Relaxed structures: In2GaAlO6

A uniaxial stress strained In2GaAlO6 along [100]. Positive strain is tensile. Indices refer to the conventional cell of the ordered crystal (Cm). The atoms and the rest of the lattice relaxed, so that the only stress is the imposed one.

In2GaAlO6 (Cm), relaxed in PBE (VASP):
{"group": "Cm", "cell": {"a": 12.323, "b": 3.164, "c": 6.452, "beta": 106.24}, "sites": [["Al", "2a", 0.3481, 0, 0.6851], ["Ga", "2a", 0.0972, 0, 0.804], ["In", "2a", 0.1515, 0.5, 0.3371], ["In", "2a", 0.3686, 0.5, 0.1729], ["O", "2a", 0.0108, 0.5, 0.7546], ["O", "2a", 0.178, 0, 0.5886], ["O", "2a", 0.1895, 0, 0.1004], ["O", "2a", 0.3328, 0.5, 0.4716], ["O", "2a", 0.3423, 0.5, 0.8469], ["O", "2a", 0.4812, 0, 0.2388]]}

In2GaAlO6 (Cm), -2.4% uniaxial strain along [100], relaxed in PBE (VASP):
{"group": "Cm", "cell": {"a": 12.027, "b": 3.179, "c": 6.516, "beta": 105.76}, "sites": [["Al", "2a", 0.3485, 0, 0.6846], ["Ga", "2a", 0.0993, 0, 0.8114], ["In", "2a", 0.1508, 0.5, 0.346], ["In", "2a", 0.3641, 0.5, 0.1665], ["O", "2a", 0.013, 0.5, 0.7574], ["O", "2a", 0.1769, 0, 0.5891], ["O", "2a", 0.193, 0, 0.1029], ["O", "2a", 0.3349, 0.5, 0.472], ["O", "2a", 0.3404, 0.5, 0.8435], ["O", "2a", 0.479, 0, 0.2268]]}

In2GaAlO6 (Cm), -1.2% uniaxial strain along [100], relaxed in PBE (VASP):
{"group": "Cm", "cell": {"a": 12.175, "b": 3.171, "c": 6.484, "beta": 106.03}, "sites": [["Al", "2a", 0.3483, 0, 0.6848], ["Ga", "2a", 0.0983, 0, 0.8076], ["In", "2a", 0.1512, 0.5, 0.3414], ["In", "2a", 0.3662, 0.5, 0.1696], ["O", "2a", 0.0119, 0.5, 0.756], ["O", "2a", 0.1775, 0, 0.5888], ["O", "2a", 0.1914, 0, 0.1017], ["O", "2a", 0.3338, 0.5, 0.4719], ["O", "2a", 0.3414, 0.5, 0.8452], ["O", "2a", 0.48, 0, 0.2331]]}

In2GaAlO6 (Cm), +1.2% uniaxial strain along [100], relaxed in PBE (VASP):
{"group": "Cm", "cell": {"a": 12.471, "b": 3.158, "c": 6.42, "beta": 106.38}, "sites": [["Al", "2a", 0.3479, 0, 0.6853], ["Ga", "2a", 0.096, 0, 0.8008], ["In", "2a", 0.1518, 0.5, 0.3335], ["In", "2a", 0.3714, 0.5, 0.1762], ["O", "2a", 0.0097, 0.5, 0.7529], ["O", "2a", 0.1785, 0, 0.5886], ["O", "2a", 0.1872, 0, 0.0989], ["O", "2a", 0.3317, 0.5, 0.4711], ["O", "2a", 0.3431, 0.5, 0.8486], ["O", "2a", 0.4826, 0, 0.244]]}

In2GaAlO6 (Cm), +2.4% uniaxial strain along [100], relaxed in PBE (VASP):
{"group": "Cm", "cell": {"a": 12.619, "b": 3.153, "c": 6.386, "beta": 106.42}, "sites": [["Al", "2a", 0.1524, 0.5, 0.3146], ["Ga", "2a", 0.4053, 0.5, 0.2022], ["In", "2a", 0.1254, 0, 0.8202], ["In", "2a", 0.3478, 0, 0.6697], ["O", "2a", 0.0157, 0.5, 0.7512], ["O", "2a", 0.1563, 0, 0.1498], ["O", "2a", 0.1691, 0, 0.5295], ["O", "2a", 0.3154, 0.5, 0.9026], ["O", "2a", 0.3211, 0.5, 0.4112], ["O", "2a", 0.4916, 0, 0.249]]}

In2GaAlO6 (Cm), +2.4% uniaxial strain along [100], other dimensions held, relaxed in PBE (VASP):
{"group": "Cm", "cell": {"a": 12.619, "b": 3.164, "c": 6.464, "beta": 106.61}, "sites": [["Al", "2a", 0.3479, 0, 0.6859], ["Ga", "2a", 0.0955, 0, 0.7989], ["In", "2a", 0.152, 0.5, 0.3322], ["In", "2a", 0.373, 0.5, 0.1781], ["O", "2a", 0.0093, 0.5, 0.751], ["O", "2a", 0.1788, 0, 0.5892], ["O", "2a", 0.185, 0, 0.0977], ["O", "2a", 0.3308, 0.5, 0.47], ["O", "2a", 0.3445, 0.5, 0.85], ["O", "2a", 0.4833, 0, 0.247]]}
